Relaxed structures: SrTiSi2O7

In SrTiSi2O7, every Ti atom was replaced by Zr or Hf. Each began in the structure of SrTiSi2O7, and the atoms and the lattice relaxed within its symmetry.

SrTiSi2O7 (Cmcm), relaxed in r2SCAN+D3(BJ):
{"group": "Cmcm", "cell": {"a": 5.336, "b": 14.366, "c": 7.065}, "sites": [["O", "4a", 0, 0, 0], ["O", "4c", 0, 0.1404, 0.25], ["O", "4c", 0, 0.4924, 0.75], ["O", "16h", 0.2495, 0.3454, 0.0626], ["Si", "8f", 0, 0.1097, 0.0251], ["Sr", "4c", 0, 0.3011, 0.75], ["Ti", "4c", 0, 0.3916, 0.25]]}

SrZrSi2O7 (Cmcm), relaxed in PBEsol:
{"group": "Cmcm", "cell": {"a": 5.491, "b": 14.435, "c": 7.214}, "sites": [["O", "4a", 0, 0, 0], ["O", "4c", 0, 0.1408, 0.25], ["O", "4c", 0, 0.4748, 0.75], ["O", "16h", 0.2445, 0.1549, 0.5585], ["Si", "8f", 0, 0.1103, 0.0291], ["Sr", "4c", 0, 0.303, 0.75], ["Zr", "4c", 0, 0.398, 0.25]]}

SrZrSi2O7 (Cmcm), relaxed in r2SCAN+D3(BJ):
{"group": "Cmcm", "cell": {"a": 5.484, "b": 14.395, "c": 7.202}, "sites": [["O", "4a", 0, 0, 0], ["O", "4c", 0, 0.14, 0.25], ["O", "4c", 0, 0.474, 0.75], ["O", "16h", 0.243, 0.1546, 0.5581], ["Si", "8f", 0, 0.1101, 0.0297], ["Sr", "4c", 0, 0.3007, 0.75], ["Zr", "4c", 0, 0.3986, 0.25]]}

SrHfSi2O7 (Cmcm), relaxed in PBEsol:
{"group": "Cmcm", "cell": {"a": 5.469, "b": 14.412, "c": 7.197}, "sites": [["Hf", "4c", 0, 0.3967, 0.25], ["O", "4a", 0, 0, 0], ["O", "4c", 0, 0.1415, 0.25], ["O", "4c", 0, 0.4754, 0.75], ["O", "16h", 0.2457, 0.1547, 0.5594], ["Si", "8f", 0, 0.1102, 0.0287], ["Sr", "4c", 0, 0.3051, 0.75]]}

SrHfSi2O7 (Cmcm), relaxed in r2SCAN+D3(BJ):
{"group": "Cmcm", "cell": {"a": 5.459, "b": 14.364, "c": 7.184}, "sites": [["Hf", "4c", 0, 0.3969, 0.25], ["O", "4a", 0, 0, 0], ["O", "4c", 0, 0.1408, 0.25], ["O", "4c", 0, 0.4751, 0.75], ["O", "16h", 0.2443, 0.1544, 0.5592], ["Si", "8f", 0, 0.1101, 0.0292], ["Sr", "4c", 0, 0.3029, 0.75]]}
